Relaxed structures: Li3CeBi2

Films of Li3CeBi2 were cut with (10-10) or (11-20) faces. Each has the bulk's composition, and bare surfaces. The in-plane lattice was held at the bulk's, and all atoms relaxed.

Li3CeBi2 (P-3m1), spin-polarized, relaxed in PBEsol:
{"group": "P-3m1", "cell": {"a": 4.653, "c": 7.367}, "sites": [["Bi", "2d", "1/3", "2/3", 0.7512], ["Ce", "1b", 0, 0, 0.5], ["Li", "1a", 0, 0, 0], ["Li", "2d", "1/3", "2/3", 0.1489]]}

Li3CeBi2 (P-3m1), spin-polarized, relaxed in r2SCAN:
{"group": "P-3m1", "cell": {"a": 4.716, "c": 7.542}, "sites": [["Bi", "2d", "1/3", "2/3", 0.7539], ["Ce", "1b", 0, 0, 0.5], ["Li", "1a", 0, 0, 0], ["Li", "2d", "1/3", "2/3", 0.1428]]}

The (10-10) surface of Li3CeBi2 (P-3m1), 12.1 Å film, spin-polarized, relaxed in PBEsol:
18
Lattice="4.6525 0 0 0 7.3676 0 0 0 23.7418" pbc="T T F"
Li 0 0.982 6.357
Bi 0 5.624 6.592
Li 2.326 7.183 7.837
Ce 2.326 3.909 7.946
Bi 0 1.911 9.032
Li 0 6.339 9.262
Li 2.326 1.148 10.407
Bi 2.326 5.6 10.628
Li 0 0 11.871
Ce 0 3.684 11.871
Bi 2.326 1.767 13.114
Li 2.326 6.22 13.335
Li 0 1.029 14.48
Bi 0 5.457 14.709
Ce 2.326 3.459 15.796
Li 2.326 0.184 15.905
Bi 0 1.744 17.15
Li 0 6.386 17.384

The (10-10) surface of Li3CeBi2 (P-3m1), 12.1 Å film, spin-polarized, relaxed in r2SCAN:
18
Lattice="4.7156 0 0 0 7.5431 0 0 0 23.7418" pbc="T T F"
Li 0 0.902 6.372
Bi 0 5.758 6.535
Li 2.358 7.273 7.807
Ce 2.358 4.015 7.887
Bi 0 1.918 9.002
Li 0 6.518 9.222
Li 2.358 1.115 10.382
Bi 2.358 5.739 10.625
Li 0 0 11.871
Ce 0 3.772 11.871
Bi 2.358 1.804 13.116
Li 2.358 6.428 13.36
Li 0 1.025 14.519
Bi 0 5.625 14.74
Li 2.358 0.27 15.935
Ce 2.358 3.528 15.855
Bi 0 1.785 17.206
Li 0 6.641 17.37
